Hexagonal Ni7Si4 from first principles

Ni7Si4 was modelled from Fe7Ge4 (P-6m2) by replacing Ge by Sn, then replacing Fe by Ni, then replacing Sn by Si.

The geometry is from PBE (our DFT code, 420 eV cutoff) under symmetry constraints. Values from the machine-learned potential MACE-MPA-0 follow a separate relaxation.

Computing times, on virtual CPUs of a shared Intel Xeon (Granite Rapids) server
Method | k-points | One run
PBE (our DFT code) | 9×9×3 | 77 s on 1 CPU
r2SCAN+rVV10 (VASP) | 9×9×3 | not given
MACE-MPA-0 | n/a | under 1 s on 1 CPU
One run is the wall time to compute the 11-atom cell from scratch, at fixed geometry with those k-points, plus any analysis of its bands, orbitals and charges, which differs between methods.

A machine-learned potential finds that this structure, once disturbed, distorts and gains at least 20 meV per atom. The density of states is a broadened average over interpolated bands, and can be 20% or more from the value at the Fermi level itself. The properties listed below are for a state with no moment on Ni.

data_Ni7Si4
_symmetry_space_group_name_H-M 'P-6m2'
_symmetry_Int_Tables_number 187
_cell_length_a 3.863
_cell_length_b 3.863
_cell_length_c 9.853
_cell_angle_alpha 90
_cell_angle_beta 90
_cell_angle_gamma 120
loop_
_atom_site_label
_atom_site_fract_x
_atom_site_fract_y
_atom_site_fract_z
Ni1 0 0 0.1199
Ni2 0 0 0.3727
Ni3 0.6667 0.3333 0.5
Ni4 0.3333 0.6667 0.2429
Si1 0.6667 0.3333 0.2446
Si2 0.3333 0.6667 0
Si3 0.3333 0.6667 0.5

Method | Formation energy (eV/atom) | Volume per atom (Å³) | Bulk modulus (GPa) | Density of states within 0.4 eV of E_F (states/eV per atom)
PBE | −0.466 | 11.57 | n/a | 0.50
MACE-MPA-0 | −0.468 | 11.59 | 180 | n/a

It has no band gap in PBE, and the states at the Fermi level are mainly Ni d.

At 0 K, MACE-MPA-0 finds it unstable, with imaginary vibration in a supercell of 44 atoms (down to 57i cm⁻¹).